Relaxed structures: VCoSb

One point defect at a time was put into VCoSb: V vacancy; Co-on-V antisite; Sb vacancy. The perfect cell has 24 atoms. Its lattice was held, and the atoms relaxed.

VCoSb (F-43m), spin-polarized, relaxed in PBEsol (VASP):
{"group": "F-43m", "cell": {"a": 5.746}, "sites": [["Co", "4d", 0.25, 0.25, 0.75], ["Sb", "4b", 0, 0, 0.5], ["V", "4a", 0, 0, 0]]}

A neutral V vacancy in VCoSb (F-43m), 24-atom cell, spin-polarized, relaxed in PBEsol (VASP):
{"group": "F-43m", "cell": {"a": 11.493}, "sites": [["Co", "16e", 0.1231, 0.1231, 0.6231], ["Co", "16e", 0.1314, 0.1314, 0.1314], ["Sb", "4c", 0.25, 0.25, 0.25], ["Sb", "4d", 0.25, 0.25, 0.75], ["Sb", "24f", 0, 0, 0.2424], ["V", "4b", 0, 0, 0.5], ["V", "24g", 0.0017, 0.25, 0.25]]}

A neutral Sb vacancy in VCoSb (F-43m), 24-atom cell, spin-polarized, relaxed in PBEsol (VASP):
{"group": "F-43m", "cell": {"a": 11.493}, "sites": [["Co", "16e", 0.1222, 0.1222, 0.1222], ["Co", "16e", 0.1305, 0.1305, 0.6305], ["Sb", "4c", 0.25, 0.25, 0.25], ["Sb", "24f", 0, 0, 0.2513], ["V", "4a", 0, 0, 0], ["V", "4b", 0, 0, 0.5], ["V", "24g", 0.0146, 0.25, 0.75]]}
